Relaxed structures: BeCd2SeTe2

In BeCd2SeTe2, one Be atom in 5 was replaced by B, Al or Cu. All runs used one cell of 30 atoms, in which the atoms and the lattice relaxed.

BeCd2SeTe2 (I-4m2), relaxed in r2SCAN:
{"group": "I-4m2", "cell": {"a": 4.273, "c": 18.822}, "sites": [["Be", "2b", 0, 0, 0.5], ["Cd", "4e", 0, 0, 0.1664], ["Se", "2d", 0, 0.5, 0.75], ["Te", "4f", 0, 0.5, 0.0699]]}

B substituting for Be in BeCd2SeTe2 (I-4m2), 1 in 5, relaxed in r2SCAN:
{"group": "I-4", "cell": {"a": 9.528, "c": 18.892}, "sites": [["B", "2d", 0, 0.5, 0.75], ["Be", "8g", 0.1025, 0.199, 0.2492], ["Cd", "4f", 0, 0.5, 0.0847], ["Cd", "8g", 0.0976, 0.2014, 0.9165], ["Cd", "8g", 0.1005, 0.2007, 0.5832], ["Se", "2b", 0, 0, 0.5], ["Se", "8g", 0.1006, 0.7, 0.0012], ["Te", "4e", 0, 0, 0.1802], ["Te", "8g", 0.0954, 0.6914, 0.6817], ["Te", "8g", 0.0993, 0.7018, 0.3193]]}

B substituting for Be in BeCd2SeTe2 (I-4m2), 1 in 5, relaxed in PBEsol:
{"group": "I-4", "cell": {"a": 9.424, "c": 18.742}, "sites": [["B", "2b", 0, 0, 0.5], ["Be", "8g", 0.1045, 0.6988, 0.9988], ["Cd", "4e", 0, 0, 0.1649], ["Cd", "8g", 0.0958, 0.7016, 0.6665], ["Cd", "8g", 0.1011, 0.7007, 0.3332], ["Se", "2c", 0, 0.5, 0.25], ["Se", "8g", 0.1015, 0.2002, 0.7519], ["Te", "4f", 0, 0.5, 0.5694], ["Te", "8g", 0.0942, 0.1887, 0.4323], ["Te", "8g", 0.0977, 0.2027, 0.0687]]}

Al substituting for Be in BeCd2SeTe2 (I-4m2), 1 in 5, relaxed in r2SCAN:
{"group": "I-4", "cell": {"a": 9.647, "c": 18.959}, "sites": [["Al", "2b", 0, 0, 0.5], ["Be", "8g", 0.0921, 0.7016, 0.9994], ["Cd", "4e", 0, 0, 0.1658], ["Cd", "8g", 0.0994, 0.6946, 0.6684], ["Cd", "8g", 0.1071, 0.6978, 0.3307], ["Se", "2c", 0, 0.5, 0.25], ["Se", "8g", 0.0968, 0.1989, 0.75], ["Te", "4f", 0, 0.5, 0.5693], ["Te", "8g", 0.1043, 0.1976, 0.0694], ["Te", "8g", 0.1052, 0.2132, 0.4254]]}

Al substituting for Be in BeCd2SeTe2 (I-4m2), 1 in 5, relaxed in PBEsol:
{"group": "I-4", "cell": {"a": 9.565, "c": 18.731}, "sites": [["Al", "2b", 0, 0, 0.5], ["Be", "8g", 0.0915, 0.7016, 0.9995], ["Cd", "4e", 0, 0, 0.1656], ["Cd", "8g", 0.0995, 0.6946, 0.6682], ["Cd", "8g", 0.1071, 0.6978, 0.331], ["Se", "2c", 0, 0.5, 0.25], ["Se", "8g", 0.0968, 0.1988, 0.75], ["Te", "4f", 0, 0.5, 0.569], ["Te", "8g", 0.1047, 0.1973, 0.0691], ["Te", "8g", 0.1061, 0.2151, 0.4252]]}

Cu substituting for Be in BeCd2SeTe2 (I-4m2), 1 in 5, relaxed in r2SCAN:
{"group": "I-4", "cell": {"a": 9.608, "c": 18.722}, "sites": [["Be", "8g", 0.0941, 0.7009, 0.0012], ["Cd", "4e", 0, 0, 0.1675], ["Cd", "8g", 0.0994, 0.6997, 0.3339], ["Cd", "8g", 0.104, 0.6991, 0.6662], ["Cu", "2b", 0, 0, 0.5], ["Se", "2c", 0, 0.5, 0.25], ["Se", "8g", 0.098, 0.1994, 0.7483], ["Te", "4f", 0, 0.5, 0.5698], ["Te", "8g", 0.104, 0.1971, 0.0702], ["Te", "8g", 0.1045, 0.2095, 0.4297]]}

Cu substituting for Be in BeCd2SeTe2 (I-4m2), 1 in 5, relaxed in PBEsol:
{"group": "I-4", "cell": {"a": 9.501, "c": 18.582}, "sites": [["Be", "8g", 0.0941, 0.7006, 0.0012], ["Cd", "4e", 0, 0, 0.1673], ["Cd", "8g", 0.0992, 0.6997, 0.3339], ["Cd", "8g", 0.1044, 0.6992, 0.6661], ["Cu", "2b", 0, 0, 0.5], ["Se", "2c", 0, 0.5, 0.25], ["Se", "8g", 0.0978, 0.1994, 0.7483], ["Te", "4f", 0, 0.5, 0.5694], ["Te", "8g", 0.104, 0.2087, 0.43], ["Te", "8g", 0.1042, 0.1972, 0.0698]]}
